Cubic Ti3CoAl2C from first principles

The starting structure is that of Ti3NiAl2C (Fd-3m), with Ni replaced by Co.

VASP relaxed the atoms and the lattice in PBE, with PBE PAW potentials (C, Al, Ti_pv, Co), a 520 eV cutoff, Gaussian smearing of 0.1 eV and 4×4×4 k-points along the computed cell's own vectors. The spins are collinear and spin–orbit coupling is left out, so no moment has an orbital part. An atom's moment is the part within a sphere round it, so the atoms' moments needn't add up to the cell's.

Computing times, on virtual CPUs of a shared Intel Xeon server
Method | k-points | Work | Runs | Total CPU time
PBE (VASP) | 4×4×4 | 1 cell of 28 atoms, relaxed | 4 | 3 h
A total includes any relaxation, mostly from another method's geometry, and further runs for band edges, spin states, other properties or references, whose cells and meshes can differ.

The PBE formation energy is against the pure elements, each relaxed by the same method, and has no fitted corrections. In a test on known compounds, such values lay typically 0.05 eV per atom from measured enthalpies, and over 0.18 in one case of ten. It doesn't show whether the crystal is stable against other compounds.

Net spin moment of the 28-atom cell: PBE gives 0.00 μB
Formation energy: PBE gives −0.639 eV/atom
Volume: PBE gives 13.33 Å³ per atom

In PBE the state given has no atom with a moment of 0.1 μB or more, and no gap or one of under 0.1 eV. Its spins started with sizes of 2.5 μB on Co. The crystal was first relaxed from a start with parallel spins, and two other patterns of signs were then tried at that geometry. Both ended with much the same moments as the first. An order that wasn't tried may lie lower. The relaxation kept the symmetry of the atoms and their starting spins. Any distortions of under 0.02 Å were then averaged out.

The crystal is cubic (Fd-3m). Its 28-atom cell in fractional coordinates:
a, b, c = 8.082, 8.082, 8.082 Å; α, β, γ = 60°, 60°, 60°
C 0.125 0.625 0.125
C 0.125 0.125 0.625
C 0.625 0.125 0.125
C 0.125 0.125 0.125
Al 0.4169 0.7492 0.4169
Al 0.8331 0.8331 0.5008
Al 0.5008 0.8331 0.8331
Al 0.8331 0.8331 0.8331
Al 0.7492 0.4169 0.4169
Al 0.4169 0.4169 0.4169
Al 0.4169 0.4169 0.7492
Al 0.8331 0.5008 0.8331
Ti 0.4425 0.4425 0.0575
Ti 0.1925 0.8075 0.8075
Ti 0.8075 0.1925 0.1925
Ti 0.1925 0.1925 0.8075
Ti 0.1925 0.8075 0.1925
Ti 0.8075 0.1925 0.8075
Ti 0.0575 0.4425 0.0575
Ti 0.0575 0.4425 0.4425
Ti 0.4425 0.0575 0.0575
Ti 0.4425 0.0575 0.4425
Ti 0.8075 0.8075 0.1925
Ti 0.0575 0.0575 0.4425
Co 0.625 0.125 0.625
Co 0.625 0.625 0.125
Co 0.125 0.625 0.625
Co 0.625 0.625 0.625

Spin moments in μB, in the same order of atoms:
PBE: 0.00 0.00 0.00 0.00 0.00 0.00 0.00 0.00 0.00 0.00 0.00 0.00 0.00 0.00 0.00 0.00 0.00 0.00 0.00 0.00 0.00 0.00 0.00 0.00 0.00 0.00 0.00 0.00